Relaxed structures: CdZnO2

Films of CdZnO2 with (11-20) faces were cut to different thicknesses. Each has the bulk's composition, and bare surfaces. Indices refer to the conventional cell of the ordered crystal (R3m). The in-plane lattice was held at the bulk's, and all atoms relaxed.

The (11-20) surface of CdZnO2 (R3m), 3.4 Å film, relaxed in PBE (VASP):
8
Lattice="6.0735 0 0 -1.9345 5.613 0 0 0 14.7139" pbc="T T F"
O -0.795 5.236 6.389
Cd 4.682 3.289 6.878
Zn 0.98 5.344 6.872
O 3.479 1.566 7.282
O 2.512 4.373 7.432
Cd 5.649 0.483 7.836
Zn 1.947 2.538 7.842
O 0.172 2.429 8.325

The (11-20) surface of CdZnO2 (R3m), 5.1 Å film, relaxed in PBE (VASP):
12
Lattice="6.0735 0 0 -1.9345 5.613 0 0 0 16.4277" pbc="T T F"
O -0.756 4.945 6.383
O 3.102 1.971 6.629
Cd 5.01 2.869 6.556
Zn 2.83 0.113 6.803
O 0.246 2.137 8.214
Zn 2.12 2.774 8.214
O 2.039 4.803 8.214
Cd 4.129 5.57 8.214
Zn 2.83 0.113 9.624
O 3.102 1.971 9.799
Cd 5.01 2.869 9.872
O -0.756 4.945 10.045

The (11-20) surface of CdZnO2 (R3m), 6.9 Å film, relaxed in PBE (VASP):
16
Lattice="6.0735 0 0 -1.9345 5.613 0 0 0 18.1416" pbc="T T F"
O -0.739 4.972 6.307
Cd 4.975 2.916 6.584
O 3.106 1.948 6.715
Zn 2.835 0.078 6.891
Cd 4.121 5.602 8.079
O 0.197 2.172 8.226
Zn 2.082 2.772 8.189
O 2.05 4.798 8.223
O 3.017 1.991 9.918
O -0.771 4.978 9.916
Zn 1.115 5.578 9.953
Cd 5.088 2.796 10.062
Zn 1.868 2.884 11.25
O 2.139 4.755 11.426
Cd 5.942 0.11 11.558
O 0.228 2.165 11.834
